Relaxed structures: Al4P3N

In Al4P3N, one P atom in 12 was replaced by C, Ge or Se. All runs used one cell of 32 atoms, in which the atoms and the lattice relaxed.

C substituting for P in Al4P3N (P-43m), 1 in 12, relaxed in PBE (Quantum ESPRESSO):
{"group": "I-42m", "cell": {"a": 10.269, "c": 10.398}, "sites": [["Al", "8i", 0.1183, 0.1183, 0.0965], ["Al", "8i", 0.1451, 0.1451, 0.609], ["Al", "16j", 0.1388, 0.3582, 0.887], ["C", "2a", 0, 0, 0], ["N", "8i", 0.2436, 0.2436, 0.9983], ["P", "2b", 0, 0, 0.5], ["P", "4c", 0, 0.5, 0], ["P", "16j", 0.0019, 0.2454, 0.2495]]}

Ge substituting for P in Al4P3N (P-43m), 1 in 12, spin-polarized, relaxed in PBE (Quantum ESPRESSO):
{"group": "I-42m", "cell": {"a": 10.505, "c": 10.373}, "sites": [["Al", "8i", 0.136, 0.136, 0.6128], ["Al", "8i", 0.146, 0.146, 0.1079], ["Al", "16j", 0.137, 0.3602, 0.3885], ["Ge", "2a", 0, 0, 0], ["N", "8i", 0.2448, 0.2448, 0.4991], ["P", "2b", 0, 0, 0.5], ["P", "4c", 0, 0.5, 0], ["P", "16j", 0.0002, 0.2496, 0.2478]]}

Se substituting for P in Al4P3N (P-43m), 1 in 12, spin-polarized, relaxed in PBE (Quantum ESPRESSO):
{"group": "I-42m", "cell": {"a": 10.488, "c": 10.404}, "sites": [["Al", "8i", 0.1371, 0.1371, 0.6119], ["Al", "8i", 0.1474, 0.1474, 0.1166], ["Al", "16j", 0.1376, 0.3604, 0.3893], ["N", "8i", 0.2481, 0.2481, 0.5001], ["P", "2b", 0, 0, 0.5], ["P", "4c", 0, 0.5, 0], ["P", "16j", 0.0009, 0.2504, 0.7513], ["Se", "2a", 0, 0, 0]]}
